Monoclinic SnGe6Pb from first principles

This crystal was derived from SnGe6Si (Pm; itself made from Ge by substitution) by replacing Si by Pb.

GPAW relaxed the cell in PBE, with GPAW's PBE PAW data sets, plane waves to 550 eV, Gaussian smearing of 0.1 eV. A copy was also relaxed with the machine-learned potential MACE-MPA-0.

Computing times, on virtual CPUs of a shared server
Method | k-points | One run
PBE (GPAW) | 5×9×5 | 2.1 min on 4 CPUs
LAK (VASP) | 5×9×5 | not given
MACE-MPA-0 | n/a | under 1 s on 1 CPU
One run is the wall time to compute the 8-atom cell from scratch, at fixed geometry with those k-points, plus any analysis of its bands, orbitals and charges, which differs between methods.

The density of states is a broadened average over interpolated bands, and can be 20% or more from the value at the Fermi level itself. The orbitals' densities at the program's own Fermi level add up to more than the PBE density of states. Two such values in three are over 10% too low, and some by half.

The crystal is monoclinic (Pm). Its primitive cell in POSCAR format:
SnGe6Pb
1.0
7.443 0 0.0081
0 4.2654 0
-2.4734 0 6.975
Pb Ge Sn
1 6 1
Direct
0.3718 0 0.1243
0.9805 0 0.993
0.5175 0 0.5105
0.8741 0 0.6244
0.5199 0.5 0.002
0.8745 0.5 0.1248
0.9873 0.5 0.4962
0.3744 0.5 0.6247

At 0 K, MACE-MPA-0 finds no imaginary vibration in a supercell of 16 atoms. In PBE it is unstable against its elements.

Property | Method and value
Formation energy (eV/atom) | PBE gives 0.109, MACE-MPA-0 gives 0.109
Volume per atom (Å³) | PBE gives 27.69, MACE-MPA-0 gives 26.89
Bulk modulus (GPa) | MACE-MPA-0 gives 53
Density of states at E_F (states/eV per atom) | PBE gives 0.10

It has no band gap in PBE.